Relaxed structures: LaAu2ZnGa2

Films of LaAu2ZnGa2 were cut with (10-10) or (11-20) faces. Each has the bulk's composition, and bare surfaces. The in-plane lattice was held at the bulk's, and all atoms relaxed.

LaAu2ZnGa2 (P-3m1), relaxed in r2SCAN:
{"group": "P-3m1", "cell": {"a": 4.396, "c": 7.173}, "sites": [["Au", "2d", "1/3", "2/3", 0.3289], ["Ga", "2d", "1/3", "2/3", 0.7239], ["La", "1a", 0, 0, 0], ["Zn", "1b", 0, 0, 0.5]]}

LaAu2ZnGa2 (P-3m1), relaxed in PBEsol:
{"group": "P-3m1", "cell": {"a": 4.377, "c": 7.031}, "sites": [["Au", "2d", "1/3", "2/3", 0.3295], ["Ga", "2d", "1/3", "2/3", 0.7291], ["La", "1a", 0, 0, 0], ["Zn", "1b", 0, 0, 0.5]]}

LaAu2ZnGa2 (P-3m1), relaxed in r2SCAN+SOC:
{"group": "P-3m1", "cell": {"a": 4.388, "c": 7.168}, "sites": [["Au", "2d", "1/3", "2/3", 0.3261], ["Ga", "2d", "1/3", "2/3", 0.7208], ["La", "1a", 0, 0, 0], ["Zn", "1b", 0, 0, 0.5]]}

The (10-10) surface of LaAu2ZnGa2 (P-3m1), 11.4 Å film, relaxed in r2SCAN:
18
Lattice="4.3962 0 0 0 7.1728 0 0 0 23.1036" pbc="T T F"
Au 0 2.131 6.476
Ga 0 4.704 6.498
La 2.198 6.932 7.598
Zn 2.198 3.6 7.737
Ga 0 1.829 8.923
Au 0 4.78 9.127
Au 2.198 2.2 10.129
Ga 2.198 5.097 10.392
La 0 0 11.552
Zn 0 3.586 11.552
Ga 2.198 2.075 12.711
Au 2.198 4.973 12.975
Au 0 2.393 13.976
Ga 0 5.344 14.181
Zn 2.198 3.573 15.367
La 2.198 0.241 15.506
Ga 0 2.469 16.605
Au 0 5.041 16.628

The (10-10) surface of LaAu2ZnGa2 (P-3m1), 11.4 Å film, relaxed in PBEsol:
18
Lattice="4.377 0 0 0 7.032 0 0 0 23.1036" pbc="T T F"
Au 0 2.088 6.518
Ga 0 4.649 6.485
La 2.188 6.842 7.639
Zn 2.188 3.502 7.734
Ga 0 1.789 8.971
Au 0 4.701 9.108
Au 2.188 2.186 10.175
Ga 2.188 5.054 10.359
La 0 0 11.552
Zn 0 3.516 11.552
Ga 2.188 1.978 12.745
Au 2.188 4.846 12.929
Au 0 2.331 13.996
Ga 0 5.243 14.133
Zn 2.188 3.53 15.37
La 2.188 0.19 15.465
Ga 0 2.383 16.619
Au 0 4.944 16.586

The (10-10) surface of LaAu2ZnGa2 (P-3m1), 11.4 Å film, relaxed in r2SCAN+SOC:
18
Lattice="4.3887 0 0 0 7.1668 0 0 0 23.1036" pbc="T T F"
Au 0 2.175 6.53
Ga 0 4.736 6.489
La 2.194 6.962 7.591
Zn 2.194 3.604 7.734
Ga 0 1.854 8.961
Au 0 4.822 9.116
Au 2.194 2.2 10.154
Ga 2.194 5.074 10.376
La 0 0 11.552
Zn 0 3.583 11.552
Ga 2.194 2.093 12.727
Au 2.194 4.967 12.95
Au 0 2.344 13.987
Ga 0 5.313 14.142
Zn 2.194 3.563 15.37
La 2.194 0.205 15.512
Ga 0 2.431 16.614
Au 0 4.992 16.573

The (11-20) surface of LaAu2ZnGa2 (P-3m1), 8.7 Å film, relaxed in r2SCAN:
24
Lattice="7.1728 0 0 0 7.6145 0 0 0 19.5625" pbc="T T F"
Ga 2.203 1.21 6.284
Ga 4.97 6.405 6.284
Au 4.805 1.369 6.535
La 0 3.807 6.515
Au 2.368 6.245 6.535
Zn 3.586 3.807 6.658
La 0 0 8.506
Au 2.23 2.396 8.693
Ga 5.245 2.679 8.687
Ga 1.928 4.936 8.687
Au 4.943 5.219 8.693
Zn 3.586 0 8.774
Zn 3.586 3.807 10.788
Ga 1.928 1.128 10.875
Au 4.943 1.411 10.87
Au 2.23 6.203 10.87
Ga 5.245 6.486 10.875
La 0 3.807 11.057
Zn 3.586 0 12.905
La 0 0 13.047
Au 2.368 2.438 13.028
Au 4.805 5.177 13.028
Ga 4.97 2.598 13.279
Ga 2.203 5.017 13.279

The (11-20) surface of LaAu2ZnGa2 (P-3m1), 8.7 Å film, relaxed in PBEsol:
24
Lattice="7.032 0 0 0 7.5812 0 0 0 19.5625" pbc="T T F"
Ga 2.127 1.205 6.286
Ga 4.905 6.377 6.286
Au 4.726 1.361 6.535
La 0 3.791 6.547
Au 2.306 6.22 6.535
Zn 3.516 3.791 6.642
La 0 0 8.523
Au 2.177 2.403 8.676
Ga 5.142 2.644 8.704
Ga 1.89 4.937 8.704
Au 4.855 5.178 8.676
Zn 3.516 0 8.762
Zn 3.516 3.791 10.801
Ga 1.89 1.146 10.859
Au 4.855 1.387 10.886
Au 2.177 6.194 10.886
Ga 5.142 6.435 10.859
La 0 3.791 11.04
Zn 3.516 0 12.92
La 0 0 13.016
Au 2.306 2.429 13.028
Au 4.726 5.152 13.028
Ga 4.905 2.586 13.277
Ga 2.127 4.995 13.277

The (11-20) surface of LaAu2ZnGa2 (P-3m1), 8.7 Å film, relaxed in r2SCAN+SOC:
24
Lattice="7.1668 0 0 0 7.6014 0 0 0 19.5625" pbc="T T F"
Ga 2.218 1.19 6.296
Ga 4.949 6.411 6.296
Au 4.809 1.384 6.544
La 0 3.801 6.531
Au 2.358 6.217 6.544
Zn 3.583 3.801 6.648
La 0 0 8.511
Au 2.214 2.4 8.682
Ga 5.214 2.666 8.702
Ga 1.952 4.935 8.702
Au 4.952 5.201 8.682
Zn 3.583 0 8.772
Zn 3.583 3.801 10.791
Ga 1.952 1.135 10.86
Au 4.952 1.401 10.881
Au 2.214 6.201 10.881
Ga 5.214 6.467 10.86
La 0 3.801 11.051
Zn 3.583 0 12.914
La 0 0 13.032
Au 2.358 2.416 13.018
Au 4.809 5.185 13.018
Ga 4.949 2.61 13.267
Ga 2.218 4.991 13.267
